Relaxed structures: CaCu2Al2

Films of CaCu2Al2 with (100) faces were cut to different thicknesses. Each has the bulk's composition, and bare surfaces. The in-plane lattice was held at the bulk's, and all atoms relaxed.

CaCu2Al2 (P4/nmm), relaxed in AM05 (SIESTA):
{"group": "P4/nmm", "origin": 2, "cell": {"a": 4.138, "c": 10.264}, "sites": [["Al", "2b", 0.25, 0.75, 0.5], ["Al", "2c", 0.25, 0.25, 0.1266], ["Ca", "2c", 0.25, 0.25, 0.7526], ["Cu", "2a", 0.25, 0.75, 0], ["Cu", "2c", 0.25, 0.25, 0.3637]]}

The (100) surface of CaCu2Al2 (P4/nmm), 4.1 Å film, relaxed in r2SCAN (VASP):
10
Lattice="4.1668 0 0 0 10.2532 0 0 0 15.0713" pbc="T T F"
Al 0 1.139 6.201
Ca 0 7.98 6.482
Cu 2.083 0.003 6.741
Cu 0 3.484 6.848
Al 2.083 4.827 6.776
Cu 2.083 6.769 8.224
Al 0 5.426 8.295
Cu 0 10.251 8.33
Ca 2.083 2.273 8.59
Al 2.083 9.114 8.87

The (100) surface of CaCu2Al2 (P4/nmm), 4.1 Å film, relaxed in PBEsol (GPAW):
10
Lattice="4.1476 0 0 0 10.237 0 0 0 15.0713" pbc="T T F"
Al 0 1.148 6.182
Ca 0 7.98 6.501
Al 2.074 4.812 6.743
Cu 2.074 10.228 6.743
Cu 0 3.477 6.865
Cu 2.074 6.76 8.206
Cu 0 0.009 8.329
Al 0 5.425 8.329
Ca 2.074 2.257 8.57
Al 2.074 9.089 8.89

The (100) surface of CaCu2Al2 (P4/nmm), 4.1 Å film, relaxed in AM05 (SIESTA):
10
Lattice="4.1381 0 0 0 10.265 0 0 0 15.0713" pbc="T T F"
Al 0 1.138 6.132
Ca 0 7.976 6.597
Al 2.069 4.896 6.712
Cu 2.069 10.237 6.748
Cu 0 3.505 6.751
Cu 0 0.028 8.323
Cu 2.069 6.76 8.32
Al 0 5.369 8.359
Ca 2.069 2.289 8.474
Al 2.069 9.127 8.939

The (100) surface of CaCu2Al2 (P4/nmm), 6.2 Å film, relaxed in r2SCAN (VASP):
15
Lattice="4.1668 0 0 0 10.2532 0 0 0 17.1426" pbc="T T F"
Al 0 1.155 6.304
Ca 0 7.861 6.51
Cu 2.083 0.037 6.586
Cu 0 3.649 6.672
Al 2.083 5.025 6.81
Cu 0 0.051 8.571
Ca 2.083 2.366 8.571
Al 0 5.243 8.571
Cu 2.083 6.705 8.571
Al 2.083 9.059 8.571
Al 2.083 5.025 10.333
Cu 0 3.649 10.471
Cu 2.083 0.037 10.557
Ca 0 7.861 10.632
Al 0 1.155 10.838

The (100) surface of CaCu2Al2 (P4/nmm), 6.2 Å film, relaxed in PBEsol (GPAW):
15
Lattice="4.1476 0 0 0 10.237 0 0 0 17.1426" pbc="T T F"
Al 0 1.186 6.307
Ca 0 7.843 6.532
Cu 2.074 0.033 6.595
Cu 0 3.646 6.678
Al 2.074 5.015 6.768
Cu 0 0.053 8.571
Ca 2.074 2.376 8.571
Al 0 5.237 8.571
Cu 2.074 6.663 8.571
Al 2.074 9.011 8.571
Al 2.074 5.015 10.375
Cu 2.074 0.033 10.548
Cu 0 3.646 10.465
Ca 0 7.843 10.61
Al 0 1.186 10.836

The (100) surface of CaCu2Al2 (P4/nmm), 6.2 Å film, relaxed in AM05 (SIESTA):
15
Lattice="4.1381 0 0 0 10.265 0 0 0 17.1426" pbc="T T F"
Al 0 1.317 6.486
Cu 0 3.78 6.486
Al 2.069 5.118 6.51
Ca 0 7.708 6.543
Cu 2.069 0.135 6.943
Ca 2.069 2.629 8.571
Al 0 5.136 8.571
Cu 2.069 6.434 8.571
Al 2.069 8.726 8.571
Cu 0 10.17 8.571
Cu 2.069 0.135 10.199
Al 2.069 5.118 10.633
Ca 0 7.708 10.6
Al 0 1.317 10.657
Cu 0 3.78 10.657

The (100) surface of CaCu2Al2 (P4/nmm), 8.3 Å film, relaxed in r2SCAN (VASP):
20
Lattice="4.1668 0 0 0 10.2532 0 0 0 19.214" pbc="T T F"
Al 0 1.438 5.994
Cu 2.083 0.192 6.589
Cu 0 3.853 6.65
Ca 0 7.866 6.7
Al 2.083 5.24 6.858
Cu 0 0.142 8.01
Ca 2.083 2.481 8.424
Al 0 5.24 8.707
Cu 2.083 6.83 8.72
Al 2.083 9.382 8.87
Al 0 0.871 10.344
Cu 0 3.423 10.494
Al 2.083 5.013 10.507
Ca 0 7.772 10.79
Cu 2.083 10.111 11.204
Al 0 5.013 12.356
Ca 2.083 2.388 12.514
Cu 2.083 6.401 12.563
Cu 0 10.061 12.625
Al 2.083 8.815 13.22

The (100) surface of CaCu2Al2 (P4/nmm), 8.3 Å film, relaxed in PBEsol (GPAW):
20
Lattice="4.1476 0 0 0 10.237 0 0 0 19.214" pbc="T T F"
Al 0 1.466 6.007
Cu 2.074 0.188 6.598
Cu 0 3.857 6.661
Ca 0 7.852 6.723
Al 2.074 5.235 6.837
Cu 0 0.138 8.013
Ca 2.074 2.48 8.419
Al 0 5.245 8.709
Cu 2.074 6.816 8.726
Al 2.074 9.345 8.874
Al 0 0.892 10.34
Cu 0 3.421 10.488
Al 2.074 4.992 10.505
Ca 0 7.757 10.795
Cu 2.074 10.099 11.201
Al 0 5.001 12.377
Ca 2.074 2.385 12.491
Cu 2.074 6.38 12.553
Cu 0 10.049 12.616
Al 2.074 8.771 13.207

The (100) surface of CaCu2Al2 (P4/nmm), 8.3 Å film, relaxed in AM05 (SIESTA):
20
Lattice="4.1381 0 0 0 10.265 0 0 0 19.214" pbc="T T F"
Al 0 1.489 5.993
Cu 2.069 0.163 6.598
Cu 0 3.888 6.638
Al 2.069 5.271 6.843
Ca 0 7.844 6.757
Cu 0 0.124 7.988
Ca 2.069 2.482 8.408
Al 0 5.266 8.715
Cu 2.069 6.855 8.75
Al 2.069 9.376 8.898
Al 0 0.889 10.316
Cu 0 3.41 10.464
Al 2.069 4.999 10.499
Ca 0 7.783 10.806
Cu 2.069 10.141 11.226
Al 0 4.994 12.371
Ca 2.069 2.421 12.457
Cu 2.069 6.377 12.576
Cu 0 10.102 12.616
Al 2.069 8.776 13.221
